Computed properties of BiPS2I2 (Pm)

BiPS2I2 was modelled from BiAsSe2I2 (Pm) by replacing As by P, then replacing Se by S.

How was it computed?
Our DFT code relaxed the cell in r2SCAN+D3(BJ), with our DFT code's soft PAW datasets, plane waves to 500 eV, Gaussian smearing of 0.02 eV. That geometry also served for the hybrid r2SCAN0 (our DFT code).

Computing times, on virtual CPUs of a shared AMD EPYC server
Method | k-points | One run
r2SCAN+D3(BJ) (our DFT code) | 4×7×4 | 69 s on 1 CPU
r2SCAN (our DFT code) | 4×7×4 | 44 s on 1 CPU
r2SCAN0 (our DFT code) | 2×4×2 | 89 s on 1 CPU
RPA@r2SCAN (VASP) | n/a | not given
One run is the wall time to compute the 6-atom cell from scratch, at fixed geometry with those k-points, plus any analysis of its bands, orbitals and charges, which differs between methods. The RPA's time for a cell covers about twenty starts of its program, on the primitive cell and several k-meshes, which count as one run.

A machine-learned potential finds that this structure, once disturbed, distorts and gains at least 56 meV per atom. Spin-orbit coupling is left out of the properties listed below, though the crystal holds Bi and I. The formation energy's elemental references include the I2 molecule, orthorhombic P and the S8 molecule. r2SCAN0 is a global hybrid on r2SCAN. r2SCAN0 typically makes a semiconductor's gap 0.7 eV too wide.

Where are the atoms?
{"space_group": "Pm (No. 6)", "abc_angstrom": [6.961, 3.932, 6.968], "angles": [90, 95.89, 90], "sites": [["P", "1b", 0.5806, 0.5, 0.0008], ["S", "1a", 0.6439, 0, 0.8205], ["S", "1b", 0.836, 0.5, 0.1969], ["I", "1a", 0.393, 0, 0.2778], ["I", "1b", 0.1379, 0.5, 0.6903], ["Bi", "1a", 0.0125, 0, 0.9934]]}

What does the calculation predict?
Band gap (eV): r2SCAN+D3(BJ) gives 1.04, r2SCAN0 gives 2.15
Formation energy (eV/atom): r2SCAN+D3(BJ) gives −0.384
Volume per atom (Å³): r2SCAN+D3(BJ) gives 31.62
Harmonic-mean electron mass (m_e): r2SCAN+D3(BJ) gives 0.357

In r2SCAN+D3(BJ) the gap is indirect; the valence edge is mainly S p and I p. PBEsol+D3 in the program GPAW disagrees on the volume per atom, giving 29.31 Å³. The hybrid HSE06+D3(BJ) in our DFT code has no result, as its relaxation didn't settle in 14 steps. The hybrid HSE06+D3(BJ) in the program VASP has no result, as its relaxation didn't settle in 14 steps. The cohesive energies that follow leave out zero-point motion and spin-orbit coupling. Auxiliary-field quantum Monte Carlo (AFQMC, in our DFT code with VASP) gives a cohesive energy of 2.71 ± 0.09 eV/atom at the r2SCAN+D3(BJ) geometry, while PBEsol gives 3.01, r2SCAN gives 2.56, Hartree-Fock gives 0.65 and the RPA on Hartree-Fock's orbitals gives 2.15.

What is known of its stability?
At 0 K, r2SCAN+D3(BJ) finds it unstable, with imaginary vibration at the zone centre (down to 246i cm⁻¹). The RPA's numerical error is about 5 meV per atom in a crystal with a clear gap and 15 in one without, or at times three times that, so it doesn't resolve smaller differences. In RPA@r2SCAN (VASP), at the r2SCAN+D3(BJ) geometry, this crystal's formation energy from the elements is −0.315 eV/atom.